Crystal record: CrPt12Pd3 (P4/mmm)

The starting structure is a calculated one from the Alexandria database (agm005874104).

We optimised the atoms and lattice with plane-wave r2SCAN in our DFT code, keeping the symmetry. For comparison we relaxed it with PBEsol (our DFT code), the machine-learned potential SevenNet-0 and the hybrid HSE06 (our DFT code).

Computing times, on virtual CPUs of a shared Intel Xeon server
Method | k-points | One run
r2SCAN (our DFT code) | 8×8×2 | 2.5 min on 2 CPUs
r2SCAN (VASP) | 8×8×2 | not given
PBEsol (our DFT code) | 8×8×2 | 2.3 min on 2 CPUs
r2SCAN (our DFT code, second run) | 8×8×2 | 2.2 min on 6 CPUs
SCAN+rVV10 (VASP) | 8×8×2 | not given
HSE06 (our DFT code) | 8×8×2 | 2.9 min on 16 CPUs
SevenNet-0 | n/a | under 1 s on 1 CPU
PBEsol+DMFT (w2dynamics) | 10×10×2 | not given
One run is the wall time to compute the 16-atom cell from scratch, at fixed geometry with those k-points, plus any analysis of its bands, orbitals and charges, which differs between methods. DMFT's k-points and times are for primitive cells, which can have fewer atoms, and one run covers its bands and all the iterations of its loop.

r2SCAN tends to overstate a metal's moments. HSE06 tends to make a metal's bands too wide and its moments too large, so a GGA is often nearer to measurement. The density of states is a broadened average over interpolated bands, and can be 20% or more from the value at the Fermi level itself. The spins were started parallel, and another order may lie lower.

Property | r2SCAN | PBEsol | SevenNet-0 | HSE06
Formation energy (eV/atom) | −0.115 | −0.087 | −0.110 | n/a
Bulk modulus (GPa) | n/a | 267 | 221 | n/a
Density of states within 0.4 eV of E_F (states/eV per atom) | 1.31 | 1.38 | n/a | 0.74
Shear modulus (GPa) | n/a | 82 | 52 | n/a

At 0 K, PBEsol finds no imaginary vibration at the zone centre.

The crystal is tetragonal (P4/mmm). Its primitive cell in extended XYZ format, in Å:
16
Lattice="3.9157 0 0 0 3.9157 0 0 0 15.7235" pbc="T T T"
Cr 0 0 0
Pd 0 0 7.862
Pd 0 0 3.911
Pd 0 0 11.812
Pt 1.958 1.958 0
Pt 1.958 1.958 7.862
Pt 1.958 1.958 3.901
Pt 1.958 1.958 11.823
Pt 0 1.958 1.906
Pt 0 1.958 13.817
Pt 1.958 0 1.906
Pt 1.958 0 13.817
Pt 0 1.958 5.89
Pt 0 1.958 9.834
Pt 1.958 0 5.89
Pt 1.958 0 9.834